Relaxed structures: MgZr2Pt4Zn

The Zn and Zr atoms of MgZr2Pt4Zn were arranged in different patterns on the sites that they share. All patterns used one cell of 16 atoms with 6 of these sites, and the atoms and the lattice relaxed.

MgZr2Pt4Zn (R-3m), R-3m order with 100% unlike pairs, relaxed in r2SCAN:
{"group": "R-3m", "cell": {"a": 4.579, "c": 22.377}, "sites": [["Mg", "3a", 0, 0, 0], ["Pt", "6c", 0, 0, 0.1239], ["Pt", "6c", 0, 0, 0.375], ["Zn", "3b", 0, 0, 0.5], ["Zr", "6c", 0, 0, 0.2482]]}

MgZr2Pt4Zn (R-3m), R-3m order with 100% unlike pairs, relaxed in PBEsol:
{"group": "R-3m", "cell": {"a": 4.551, "c": 22.246}, "sites": [["Mg", "3a", 0, 0, 0], ["Pt", "6c", 0, 0, 0.1243], ["Pt", "6c", 0, 0, 0.3753], ["Zn", "3b", 0, 0, 0.5], ["Zr", "6c", 0, 0, 0.2483]]}

MgZr2Pt4Zn (R3m), R3m order with 50% unlike pairs, relaxed in r2SCAN:
{"group": "R3m", "cell": {"a": 4.605, "c": 22.495}, "sites": [["Mg", "3a", 0, 0, 0.0065], ["Pt", "3a", 0, 0, 0.1317], ["Pt", "3a", 0, 0, 0.3741], ["Pt", "3a", 0, 0, 0.6191], ["Pt", "3a", 0, 0, 0.8748], ["Zn", "3a", 0, 0, 0.7459], ["Zr", "3a", 0, 0, 0.2544], ["Zr", "3a", 0, 0, 0.4934]]}

MgZr2Pt4Zn (R3m), R3m order with 50% unlike pairs, relaxed in PBEsol:
{"group": "R3m", "cell": {"a": 4.577, "c": 22.331}, "sites": [["Mg", "3a", 0, 0, 0.9941], ["Pt", "3a", 0, 0, 0.1261], ["Pt", "3a", 0, 0, 0.3802], ["Pt", "3a", 0, 0, 0.6257], ["Pt", "3a", 0, 0, 0.8686], ["Zn", "3a", 0, 0, 0.2534], ["Zr", "3a", 0, 0, 0.5064], ["Zr", "3a", 0, 0, 0.7456]]}

MgZr2Pt4Zn (R-3m), R-3m order with 50% unlike pairs, unstable to distortion according to a learned potential, relaxed in r2SCAN:
{"group": "R-3m", "cell": {"a": 4.632, "c": 44.359}, "sites": [["Mg", "3a", 0, 0, 0], ["Mg", "3b", 0, 0, 0.5], ["Pt", "6c", 0, 0, 0.065], ["Pt", "6c", 0, 0, 0.1833], ["Pt", "6c", 0, 0, 0.3056], ["Pt", "6c", 0, 0, 0.4353], ["Zn", "6c", 0, 0, 0.1255], ["Zr", "6c", 0, 0, 0.2432], ["Zr", "6c", 0, 0, 0.3731]]}

MgZr2Pt4Zn (R-3m), R-3m order with 50% unlike pairs, unstable to distortion according to a learned potential, relaxed in PBEsol:
{"group": "R-3m", "cell": {"a": 4.601, "c": 44.1}, "sites": [["Mg", "3a", 0, 0, 0], ["Mg", "3b", 0, 0, 0.5], ["Pt", "6c", 0, 0, 0.065], ["Pt", "6c", 0, 0, 0.1835], ["Pt", "6c", 0, 0, 0.3059], ["Pt", "6c", 0, 0, 0.4355], ["Zn", "6c", 0, 0, 0.1254], ["Zr", "6c", 0, 0, 0.2434], ["Zr", "6c", 0, 0, 0.3731]]}

MgZr2Pt4Zn (R3m), R3m order with 25% unlike pairs, unstable to distortion according to a learned potential, relaxed in PBEsol:
{"group": "R3m", "cell": {"a": 4.544, "c": 45.048}, "sites": [["Mg", "3a", 0, 0, 0.0031], ["Mg", "3a", 0, 0, 0.4965], ["Pt", "3a", 0, 0, 0.0666], ["Pt", "3a", 0, 0, 0.1807], ["Pt", "3a", 0, 0, 0.3094], ["Pt", "3a", 0, 0, 0.4371], ["Pt", "3a", 0, 0, 0.5689], ["Pt", "3a", 0, 0, 0.6928], ["Pt", "3a", 0, 0, 0.809], ["Pt", "3a", 0, 0, 0.9361], ["Zn", "3a", 0, 0, 0.1236], ["Zn", "3a", 0, 0, 0.7513], ["Zr", "3a", 0, 0, 0.2473], ["Zr", "3a", 0, 0, 0.3782], ["Zr", "3a", 0, 0, 0.63], ["Zr", "3a", 0, 0, 0.8694]]}
